MgZrH6 (R-3m)

This crystal was modelled from CdZrF6 (R-3m; itself made from BiF3 by substitution) by replacing F by H, then replacing Cd by Mg.

Method
Structure relaxed by PBEsol in the program GPAW. Relaxed separately: the machine-learned potential PET-OMAD-S.

Computing times, on virtual CPUs of a shared server
Method | k-points | One run
PBEsol (GPAW) | 12×12×12 | 2.7 min on 6 CPUs
PET-OMAD-S | n/a | under 1 s on 1 CPU
One run is the wall time to compute the 8-atom cell from scratch, at fixed geometry with those k-points, plus any analysis of its bands, orbitals and charges, which differs between methods.

A machine-learned potential finds that this structure, once disturbed, distorts and gains at least 71 meV per atom. The density of states is a broadened average over interpolated bands, and can be 20% or more from the value at the Fermi level itself. The orbitals' densities at the program's own Fermi level add up to more than the PBEsol density of states. Two such values in three are over 10% too low, and some by half.

Structure
The crystal is trigonal (R-3m). Its primitive cell in extended XYZ format, in Å:
8
Lattice="1.6618 2.8783 0 -1.6618 2.8783 0 0 -1.9189 5.6185" pbc="T T T"
H 0 1.919 0.722
H 0 3.838 1.809
H 0 0 1.949
H 0 3.838 3.669
H 0 0 3.81
H 0 1.919 4.897
Zr 0 1.919 2.809
Mg 0 0 0

Properties
Method | Formation energy (eV/atom) | Volume per atom (Å³) | Bulk modulus (GPa) | Density of states at E_F (states/eV per atom)
PBEsol | −0.264 | 6.72 | n/a | 0.04
PET-OMAD-S | −0.278 | 6.76 | 95 | n/a

It has no band gap in PBEsol, and the states at the Fermi level are mainly Zr d.

Stability
At 0 K, PET-OMAD-S finds it unstable, with imaginary vibration in a supercell of 32 atoms (down to 183i cm⁻¹).